Trigonal YBiCr2O6 from first principles

This crystal was modelled from BiCrO3 (R32; itself made from Cr2O3 by substitution) by replacing 50% of the Bi by Sb in an ordered pattern, then replacing Sb by Y.

Method
PBE: plane-wave DFT (Quantum ESPRESSO), gave the structure
rVV10+U: plane-wave DFT (VASP; U = 3.7 eV on Cr d), at the PBE geometry
PET-OMat-S: machine-learned potential, relaxed for itself

Computing times, on virtual CPUs of a shared server
Method | k-points | One run
PBE (Quantum ESPRESSO) | 5×5×5 | 2.6 min on 4 CPUs
rVV10+U (VASP) | 5×5×5 | not given
r2SCAN (VASP) | 5×5×5 | not given
PET-OMat-S | n/a | under 1 s on 1 CPU
One run is the wall time to compute the 10-atom cell from scratch, at fixed geometry with those k-points, plus any analysis of its bands, orbitals and charges, which differs between methods.

Spin-orbit coupling is left out of the properties listed below, though the crystal holds Bi. Bulk YBiCr2O6 was computed with parallel spins. At its relaxed geometry under PBE, one antiparallel start ends within 15 meV per magnetic atom, so the true order is left open.

Structure
The crystal is trigonal (R3). Its primitive cell in fractional coordinates:
a, b, c = 5.751, 5.751, 5.751 Å; α, β, γ = 57.48°, 57.48°, 57.48°
O 0.3439 0.9965 0.67
O 0.9965 0.67 0.3439
O 0.67 0.3439 0.9965
O 0.2537 0.4731 0.7768
O 0.7768 0.2537 0.4731
O 0.4731 0.7768 0.2537
Cr 0.4019 0.4019 0.4019
Cr 0.6006 0.6006 0.6006
Y 0.0998 0.0998 0.0998
Bi 0.8836 0.8836 0.8836

Properties
Band gap (eV): PBE gives 0.90, rVV10+U gives 1.83
Formation energy (eV/atom): PBE gives −2.019
Spin moment per atom (μB): PBE gives 0.60, rVV10+U gives 0.60
Volume per atom (Å³): PBE gives 12.67, PET-OMat-S gives 12.93
Bulk modulus (GPa): PET-OMat-S gives 148
Harmonic-mean hole mass (m_e): rVV10+U gives 1.37

In PBE the valence edge is mainly Cr d and O p.

Stability
At 0 K, PET-OMat-S finds no imaginary vibration in a supercell of 80 atoms.